Relaxed structures: Y2Co4GaGe3

In Y2Co4GaGe3, one Ge atom in 9 (4-fold site) was replaced by Al or Sn. All runs used one cell of 30 atoms, in which the atoms and the lattice relaxed.

Y2Co4GaGe3 (C222), relaxed in r2SCAN:
{"group": "C222", "cell": {"a": 5.629, "b": 5.638, "c": 9.755}, "sites": [["Co", "2a", 0, 0, 0], ["Co", "2b", 0, 0.5, 0], ["Co", "4k", 0.25, 0.25, 0.3671], ["Ga", "2c", 0, 0.5, 0.5], ["Ge", "2d", 0, 0, 0.5], ["Ge", "4k", 0.25, 0.25, 0.1291], ["Y", "4k", 0.25, 0.25, 0.7496]]}

Y2Co4GaGe3 (C222), relaxed in PBEsol:
{"group": "C222", "cell": {"a": 5.59, "b": 5.597, "c": 9.727}, "sites": [["Co", "2a", 0, 0, 0], ["Co", "2b", 0, 0.5, 0], ["Co", "4k", 0.25, 0.25, 0.3663], ["Ga", "2c", 0, 0.5, 0.5], ["Ge", "2d", 0, 0, 0.5], ["Ge", "4k", 0.25, 0.25, 0.1292], ["Y", "4k", 0.25, 0.25, 0.7495]]}

Y2Co4GaGe3 (C222), relaxed in r2SCAN+SOC:
{"group": "C222", "cell": {"a": 5.629, "b": 5.639, "c": 9.753}, "sites": [["Co", "2a", 0, 0, 0], ["Co", "2b", 0, 0.5, 0], ["Co", "4k", 0.25, 0.25, 0.3671], ["Ga", "2c", 0, 0.5, 0.5], ["Ge", "2d", 0, 0, 0.5], ["Ge", "4k", 0.25, 0.25, 0.1291], ["Y", "4k", 0.25, 0.25, 0.7495]]}

Al substituting for Ge (4-fold site) in Y2Co4GaGe3 (C222), 1 in 9, relaxed in r2SCAN:
{"group": "C222", "cell": {"a": 5.602, "b": 16.811, "c": 9.877}, "sites": [["Al", "2d", 0, 0, 0.5], ["Co", "2a", 0, 0, 0], ["Co", "2b", 0, 0.5, 0], ["Co", "4g", 0, 0.1688, 0], ["Co", "4g", 0, 0.3314, 0], ["Co", "4k", 0.25, 0.25, 0.372], ["Co", "8l", 0.2468, 0.418, 0.6389], ["Ga", "2c", 0, 0.5, 0.5], ["Ga", "4h", 0, 0.1616, 0.5], ["Ge", "4h", 0, 0.3352, 0.5], ["Ge", "4k", 0.25, 0.25, 0.1335], ["Ge", "8l", 0.2493, 0.0846, 0.8746], ["Y", "4k", 0.25, 0.25, 0.7447], ["Y", "8l", 0.25, 0.4166, 0.2466]]}

Al substituting for Ge (4-fold site) in Y2Co4GaGe3 (C222), 1 in 9, relaxed in PBEsol:
{"group": "C222", "cell": {"a": 5.566, "b": 16.691, "c": 9.846}, "sites": [["Al", "2d", 0, 0, 0.5], ["Co", "2a", 0, 0, 0], ["Co", "2b", 0, 0.5, 0], ["Co", "4g", 0, 0.1685, 0], ["Co", "4g", 0, 0.3317, 0], ["Co", "4k", 0.25, 0.25, 0.3696], ["Co", "8l", 0.2459, 0.4172, 0.639], ["Ga", "2c", 0, 0.5, 0.5], ["Ga", "4h", 0, 0.1625, 0.5], ["Ge", "4h", 0, 0.3344, 0.5], ["Ge", "4k", 0.25, 0.25, 0.1327], ["Ge", "8l", 0.2491, 0.0843, 0.8739], ["Y", "4k", 0.25, 0.25, 0.7457], ["Y", "8l", 0.2497, 0.4166, 0.2469]]}

Al substituting for Ge (4-fold site) in Y2Co4GaGe3 (C222), 1 in 9, relaxed in r2SCAN+SOC:
{"group": "C222", "cell": {"a": 5.601, "b": 16.81, "c": 9.877}, "sites": [["Al", "2d", 0, 0, 0.5], ["Co", "2a", 0, 0, 0], ["Co", "2b", 0, 0.5, 0], ["Co", "4g", 0, 0.1689, 0], ["Co", "4g", 0, 0.3313, 0], ["Co", "4k", 0.25, 0.25, 0.3725], ["Co", "8l", 0.247, 0.4182, 0.639], ["Ga", "2c", 0, 0.5, 0.5], ["Ga", "4h", 0, 0.1614, 0.5], ["Ge", "4h", 0, 0.3354, 0.5], ["Ge", "4k", 0.25, 0.25, 0.1338], ["Ge", "8l", 0.2493, 0.0847, 0.8747], ["Y", "4k", 0.25, 0.25, 0.7444], ["Y", "8l", 0.25, 0.4166, 0.2464]]}

Al substituting for Ge (4-fold site) in Y2Co4GaGe3 (C222), 1 in 9, relaxed in HSE06 (doubtful: the cells may differ in a second way, such as a distortion that only some of them made, so their differences needn't come from the stated change):
{"group": "C222", "cell": {"a": 5.554, "b": 16.966, "c": 9.777}, "sites": [["Al", "2d", 0, 0, 0.5], ["Co", "2a", 0, 0, 0], ["Co", "2b", 0, 0.5, 0], ["Co", "4g", 0, 0.1726, 0], ["Co", "4g", 0, 0.3277, 0], ["Co", "4k", 0.25, 0.25, 0.3912], ["Co", "8l", 0.2474, 0.0725, 0.6468], ["Ga", "2c", 0, 0.5, 0.5], ["Ga", "4h", 0, 0.1553, 0.5], ["Ge", "4h", 0, 0.3428, 0.5], ["Ge", "4k", 0.25, 0.25, 0.1433], ["Ge", "8l", 0.2488, 0.088, 0.8818], ["Y", "4k", 0.25, 0.25, 0.7387], ["Y", "8l", 0.2481, 0.4144, 0.2382]]}

Al substituting for Ge (4-fold site) in Y2Co4GaGe3 (C222), 1 in 9, relaxed in HISS (doubtful: the cells may differ in a second way, such as a distortion that only some of them made, so their differences needn't come from the stated change):
{"group": "C222", "cell": {"a": 5.551, "b": 17.014, "c": 9.636}, "sites": [["Al", "2d", 0, 0, 0.5], ["Co", "2a", 0, 0, 0], ["Co", "2b", 0, 0.5, 0], ["Co", "4g", 0, 0.1728, 0], ["Co", "4g", 0, 0.3274, 0], ["Co", "4k", 0.25, 0.25, 0.3959], ["Co", "8l", 0.2453, 0.0708, 0.6474], ["Ga", "2c", 0, 0.5, 0.5], ["Ga", "4h", 0, 0.1543, 0.5], ["Ge", "4h", 0, 0.3442, 0.5], ["Ge", "4k", 0.25, 0.25, 0.1438], ["Ge", "8l", 0.2487, 0.0884, 0.8836], ["Y", "4k", 0.25, 0.25, 0.7385], ["Y", "8l", 0.247, 0.4136, 0.2369]]}

Sn substituting for Ge (4-fold site) in Y2Co4GaGe3 (C222), 1 in 9, relaxed in r2SCAN:
{"group": "C222", "cell": {"a": 5.653, "b": 16.945, "c": 9.855}, "sites": [["Co", "2a", 0, 0, 0], ["Co", "2b", 0, 0.5, 0], ["Co", "4g", 0, 0.1666, 0], ["Co", "4g", 0, 0.3337, 0], ["Co", "4k", 0.25, 0.25, 0.3629], ["Co", "8l", 0.2336, 0.4109, 0.6373], ["Ga", "2c", 0, 0.5, 0.5], ["Ga", "4h", 0, 0.168, 0.5], ["Ge", "4h", 0, 0.3299, 0.5], ["Ge", "4k", 0.25, 0.25, 0.1264], ["Ge", "8l", 0.2492, 0.083, 0.8722], ["Sn", "2d", 0, 0, 0.5], ["Y", "4k", 0.25, 0.25, 0.7522], ["Y", "8l", 0.2482, 0.4157, 0.2458]]}

Sn substituting for Ge (4-fold site) in Y2Co4GaGe3 (C222), 1 in 9, relaxed in PBEsol:
{"group": "C222", "cell": {"a": 5.615, "b": 16.832, "c": 9.819}, "sites": [["Co", "2a", 0, 0, 0], ["Co", "2b", 0, 0.5, 0], ["Co", "4g", 0, 0.1666, 0], ["Co", "4g", 0, 0.3337, 0], ["Co", "4k", 0.25, 0.25, 0.3624], ["Co", "8l", 0.2338, 0.411, 0.6381], ["Ga", "2c", 0, 0.5, 0.5], ["Ga", "4h", 0, 0.1679, 0.5], ["Ge", "4h", 0, 0.3301, 0.5], ["Ge", "4k", 0.25, 0.25, 0.1266], ["Ge", "8l", 0.2491, 0.083, 0.8722], ["Sn", "2d", 0, 0, 0.5], ["Y", "4k", 0.25, 0.25, 0.752], ["Y", "8l", 0.2483, 0.4156, 0.246]]}

Sn substituting for Ge (4-fold site) in Y2Co4GaGe3 (C222), 1 in 9, relaxed in r2SCAN+SOC:
{"group": "C222", "cell": {"a": 5.653, "b": 16.941, "c": 9.856}, "sites": [["Co", "2a", 0, 0, 0], ["Co", "2b", 0, 0.5, 0], ["Co", "4g", 0, 0.1666, 0], ["Co", "4g", 0, 0.3338, 0], ["Co", "4k", 0.25, 0.25, 0.3628], ["Co", "8l", 0.2336, 0.4108, 0.6372], ["Ga", "2c", 0, 0.5, 0.5], ["Ga", "4h", 0, 0.1681, 0.5], ["Ge", "4h", 0, 0.3298, 0.5], ["Ge", "4k", 0.25, 0.25, 0.1263], ["Ge", "8l", 0.2492, 0.083, 0.872], ["Sn", "2d", 0, 0, 0.5], ["Y", "4k", 0.25, 0.25, 0.7523], ["Y", "8l", 0.2483, 0.4157, 0.2458]]}

Sn substituting for Ge (4-fold site) in Y2Co4GaGe3 (C222), 1 in 9, relaxed in HSE06:
{"group": "C222", "cell": {"a": 5.705, "b": 17.117, "c": 9.579}, "sites": [["Co", "2a", 0, 0, 0], ["Co", "2b", 0, 0.5, 0], ["Co", "4g", 0, 0.1658, 0], ["Co", "4g", 0, 0.3347, 0], ["Co", "4k", 0.25, 0.25, 0.3619], ["Co", "8l", 0.2308, 0.41, 0.6323], ["Ga", "2c", 0, 0.5, 0.5], ["Ga", "4h", 0, 0.1686, 0.5], ["Ge", "4h", 0, 0.3275, 0.5], ["Ge", "4k", 0.25, 0.25, 0.1225], ["Ge", "8l", 0.2481, 0.082, 0.8714], ["Sn", "2d", 0, 0, 0.5], ["Y", "4k", 0.25, 0.25, 0.7567], ["Y", "8l", 0.2475, 0.4149, 0.2433]]}

Sn substituting for Ge (4-fold site) in Y2Co4GaGe3 (C222), 1 in 9, relaxed in HISS:
{"group": "C222", "cell": {"a": 5.721, "b": 17.174, "c": 9.398}, "sites": [["Co", "2a", 0, 0, 0], ["Co", "2b", 0, 0.5, 0], ["Co", "4g", 0, 0.1658, 0], ["Co", "4g", 0, 0.3346, 0], ["Co", "4k", 0.25, 0.25, 0.3631], ["Co", "8l", 0.2305, 0.4098, 0.6297], ["Ga", "2c", 0, 0.5, 0.5], ["Ga", "4h", 0, 0.1688, 0.5], ["Ge", "4h", 0, 0.3269, 0.5], ["Ge", "4k", 0.25, 0.25, 0.1211], ["Ge", "8l", 0.2479, 0.0817, 0.8719], ["Sn", "2d", 0, 0, 0.5], ["Y", "4k", 0.25, 0.25, 0.7574], ["Y", "8l", 0.2476, 0.4148, 0.2419]]}
